Relaxed structures: Sn2GeSiO8

In Sn2GeSiO8, one Sn atom in 8 (site 1 of 2) was replaced by Ga, In or Bi. All runs used one cell of 48 atoms, in which the atoms and the lattice relaxed.

Ga substituting for Sn (site 1 of 2) in Sn2GeSiO8 (Cmm2), 1 in 8, relaxed in PBE:
{"group": "Fmm2", "cell": {"a": 12.932, "b": 12.965, "c": 12.065}, "sites": [["Ga", "4a", 0, 0, 0.6206], ["Ge", "4a", 0, 0, 0.3841], ["Ge", "4a", 0, 0, 0.8768], ["Ge", "8b", 0.25, 0.25, 0.3804], ["O", "8c", 0, 0.0913, 0.7541], ["O", "8c", 0, 0.0936, 0.2592], ["O", "8c", 0, 0.1032, 0.4968], ["O", "8c", 0, 0.1047, 0.9911], ["O", "8d", 0.1535, 0, 0.89], ["O", "8d", 0.1535, 0, 0.3879], ["O", "8d", 0.1554, 0, 0.609], ["O", "8d", 0.1605, 0, 0.1105], ["O", "16e", 0.0911, 0.2488, 0.1101], ["O", "16e", 0.097, 0.2489, 0.3896], ["O", "16e", 0.249, 0.1572, 0.7587], ["O", "16e", 0.2497, 0.1455, 0.4922], ["Si", "8c", 0, 0.2458, 0.4976], ["Si", "8d", 0.2471, 0, 0.4978], ["Sn", "4a", 0, 0, 0.1201], ["Sn", "8b", 0.25, 0.25, 0.1202], ["Sn", "8c", 0, 0.2478, 0.7525], ["Sn", "8d", 0.2458, 0, 0.7511]]}

In substituting for Sn (site 1 of 2) in Sn2GeSiO8 (Cmm2), 1 in 8, relaxed in PBE:
{"group": "Fmm2", "cell": {"a": 12.999, "b": 13.026, "c": 12.148}, "sites": [["Ge", "4a", 0, 0, 0.119], ["Ge", "4a", 0, 0, 0.6193], ["Ge", "8b", 0.25, 0.25, 0.1199], ["In", "4a", 0, 0, 0.8786], ["O", "8c", 0, 0.1536, 0.111], ["O", "8c", 0, 0.1543, 0.61], ["O", "8c", 0, 0.1573, 0.3895], ["O", "8c", 0, 0.1634, 0.8913], ["O", "8d", 0.0933, 0, 0.2418], ["O", "8d", 0.094, 0, 0.7359], ["O", "8d", 0.1052, 0, 0.5069], ["O", "8d", 0.1068, 0, 0.0121], ["O", "16e", 0.1461, 0.2493, 0.5082], ["O", "16e", 0.1573, 0.2493, 0.2417], ["O", "16e", 0.2486, 0.0907, 0.8899], ["O", "16e", 0.2498, 0.0975, 0.611], ["Si", "8c", 0, 0.2496, 0.5025], ["Si", "8d", 0.2471, 0, 0.0038], ["Sn", "4a", 0, 0, 0.3797], ["Sn", "8b", 0.25, 0.25, 0.3802], ["Sn", "8c", 0, 0.2496, 0.748], ["Sn", "8d", 0.2489, 0, 0.7472]]}

Bi substituting for Sn (site 1 of 2) in Sn2GeSiO8 (Cmm2), 1 in 8, spin-polarized, relaxed in PBE:
{"group": "Fmm2", "cell": {"a": 13.041, "b": 13.067, "c": 12.209}, "sites": [["Bi", "4a", 0, 0, 0.8802], ["Ge", "4a", 0, 0, 0.1221], ["Ge", "4a", 0, 0, 0.6159], ["Ge", "8b", 0.25, 0.25, 0.1195], ["O", "8c", 0, 0.1534, 0.1105], ["O", "8c", 0, 0.1541, 0.611], ["O", "8c", 0, 0.1565, 0.3895], ["O", "8c", 0, 0.1669, 0.8904], ["O", "8d", 0.0926, 0, 0.2425], ["O", "8d", 0.0949, 0, 0.7325], ["O", "8d", 0.1047, 0, 0.5057], ["O", "8d", 0.1079, 0, 0.0155], ["O", "16e", 0.1461, 0.2492, 0.5078], ["O", "16e", 0.1573, 0.2489, 0.2421], ["O", "16e", 0.2479, 0.0903, 0.8895], ["O", "16e", 0.2489, 0.097, 0.6116], ["Si", "8c", 0, 0.247, 0.504], ["Si", "8d", 0.2484, 0, 0.5043], ["Sn", "4a", 0, 0, 0.3796], ["Sn", "8b", 0.25, 0.25, 0.3805], ["Sn", "8c", 0, 0.2469, 0.2464], ["Sn", "8d", 0.2491, 0, 0.2468]]}
